Relaxed structures: TaNbN2

Biaxial strain was applied to TaNbN2 in the (001) plane. Positive strain is tensile. Indices refer to the conventional cell of the ordered crystal (C2/m). On the hexagonal axes of the simpler crystal in which Nb and Ta aren't told apart, (001) is of the type {10-11}. The atoms and the rest of the lattice relaxed, so that the only stress is the imposed one.

TaNbN2 (C2/m), relaxed in PBEsol (Quantum ESPRESSO):
{"group": "C2/m", "cell": {"a": 12.185, "b": 2.95, "c": 5.114, "beta": 114.8}, "sites": [["N", "2a", 0, 0, 0], ["N", "2d", 0, 0.5, 0.5], ["N", "4i", 0.2492, 0, 0.2548], ["Nb", "4i", 0.1258, 0, 0.7915], ["Ta", "4i", 0.1242, 0.5, 0.2923]]}

TaNbN2 (C2/m), relaxed in PBE (CP2K):
{"group": "C2/m", "cell": {"a": 12.307, "b": 2.976, "c": 5.163, "beta": 114.8}, "sites": [["N", "2a", 0, 0, 0], ["N", "2d", 0, 0.5, 0.5], ["N", "4i", 0.2484, 0, 0.2587], ["Nb", "4i", 0.1263, 0, 0.7918], ["Ta", "4i", 0.1237, 0.5, 0.2924]]}

TaNbN2 (C2/m), -3% biaxial strain in the (001) plane, relaxed in PBEsol (Quantum ESPRESSO):
{"group": "C2/m", "cell": {"a": 11.82, "b": 2.861, "c": 5.18, "beta": 113.79}, "sites": [["N", "2a", 0, 0, 0], ["N", "2d", 0, 0.5, 0.5], ["N", "4i", 0.2493, 0, 0.2551], ["Nb", "4i", 0.1259, 0, 0.7942], ["Ta", "4i", 0.1238, 0.5, 0.2948]]}

TaNbN2 (C2/m), -3% biaxial strain in the (001) plane, relaxed in PBE (CP2K):
{"group": "C2/m", "cell": {"a": 11.938, "b": 2.887, "c": 5.225, "beta": 113.7}, "sites": [["N", "2a", 0, 0, 0], ["N", "2d", 0, 0.5, 0.5], ["N", "4i", 0.2485, 0, 0.2592], ["Nb", "4i", 0.1266, 0, 0.7939], ["Ta", "4i", 0.1232, 0.5, 0.2941]]}

TaNbN2 (C2/m), -1.5% biaxial strain in the (001) plane, relaxed in PBEsol (Quantum ESPRESSO):
{"group": "C2/m", "cell": {"a": 12.002, "b": 2.906, "c": 5.144, "beta": 114.28}, "sites": [["N", "2a", 0, 0, 0], ["N", "2d", 0, 0.5, 0.5], ["N", "4i", 0.2492, 0, 0.2549], ["Nb", "4i", 0.1259, 0, 0.7928], ["Ta", "4i", 0.1241, 0.5, 0.2935]]}

TaNbN2 (C2/m), -1.5% biaxial strain in the (001) plane, relaxed in PBE (CP2K):
{"group": "C2/m", "cell": {"a": 12.123, "b": 2.932, "c": 5.191, "beta": 114.24}, "sites": [["N", "2a", 0, 0, 0], ["N", "2d", 0, 0.5, 0.5], ["N", "4i", 0.2484, 0, 0.2589], ["Nb", "4i", 0.1265, 0, 0.7929], ["Ta", "4i", 0.1235, 0.5, 0.2932]]}

TaNbN2 (C2/m), +1.5% biaxial strain in the (001) plane, relaxed in PBEsol (Quantum ESPRESSO):
{"group": "C2/m", "cell": {"a": 12.197, "b": 2.994, "c": 5.088, "beta": 113.59}, "sites": [["N", "2a", 0, 0, 0], ["N", "2d", 0, 0.5, 0.5], ["N", "4i", 0.2491, 0, 0.2435], ["Nb", "4i", 0.1256, 0, 0.461], ["Ta", "4i", 0.1243, 0.5, 0.9574]]}

TaNbN2 (C2/m), +1.5% biaxial strain in the (001) plane, relaxed in PBE (CP2K):
{"group": "C2/m", "cell": {"a": 12.315, "b": 3.021, "c": 5.138, "beta": 113.57}, "sites": [["N", "2a", 0, 0, 0], ["N", "2d", 0, 0.5, 0.5], ["N", "4i", 0.2484, 0, 0.2383], ["Nb", "4i", 0.1261, 0, 0.4613], ["Ta", "4i", 0.1239, 0.5, 0.9561]]}

TaNbN2 (C2/m), +3% biaxial strain in the (001) plane, relaxed in PBEsol (Quantum ESPRESSO):
{"group": "C2/m", "cell": {"a": 12.213, "b": 3.038, "c": 5.064, "beta": 112.39}, "sites": [["N", "2a", 0, 0, 0], ["N", "2d", 0, 0.5, 0.5], ["N", "4i", 0.249, 0, 0.2433], ["Nb", "4i", 0.1254, 0, 0.4616], ["Ta", "4i", 0.1243, 0.5, 0.9583]]}

TaNbN2 (C2/m), +3% biaxial strain in the (001) plane, relaxed in PBE (CP2K):
{"group": "C2/m", "cell": {"a": 12.326, "b": 3.066, "c": 5.117, "beta": 112.36}, "sites": [["N", "2a", 0, 0, 0], ["N", "2d", 0, 0.5, 0.5], ["N", "4i", 0.2484, 0, 0.2384], ["Nb", "4i", 0.1258, 0, 0.4614], ["Ta", "4i", 0.124, 0.5, 0.9567]]}

TaNbN2 (C2/m), +3% biaxial strain in the (001) plane, other dimensions held, relaxed in PBEsol (Quantum ESPRESSO):
{"group": "C2/m", "cell": {"a": 12.342, "b": 3.038, "c": 5.141, "beta": 113.33}, "sites": [["N", "2a", 0, 0, 0], ["N", "2d", 0, 0.5, 0.5], ["N", "4i", 0.249, 0, 0.2426], ["Nb", "4i", 0.1256, 0, 0.4608], ["Ta", "4i", 0.1243, 0.5, 0.9569]]}

TaNbN2 (C2/m), +3% biaxial strain in the (001) plane, other dimensions held, relaxed in PBE (CP2K):
{"group": "C2/m", "cell": {"a": 12.464, "b": 3.066, "c": 5.191, "beta": 113.32}, "sites": [["N", "2a", 0, 0, 0], ["N", "2d", 0, 0.5, 0.5], ["N", "4i", 0.2484, 0, 0.2377], ["Nb", "4i", 0.126, 0, 0.4609], ["Ta", "4i", 0.124, 0.5, 0.9556]]}
